Relaxed structures: InGaAsSb

In InGaAsSb, every As atom was replaced by N or P. Each began in the structure of InGaAsSb, and the atoms and the lattice relaxed within its symmetry.

InGaPSb (P3m1), held on the lattice of InGaAsSb, relaxed in PBEsol (Quantum ESPRESSO):
{"group": "P3m1", "cell": {"a": 4.293, "c": 7.147}, "sites": [["Ga", "1a", 0, 0, 0.5216], ["In", "1b", "1/3", "2/3", 0.9727], ["P", "1b", "1/3", "2/3", 0.6124], ["Sb", "1a", 0, 0, 0.1436]]}
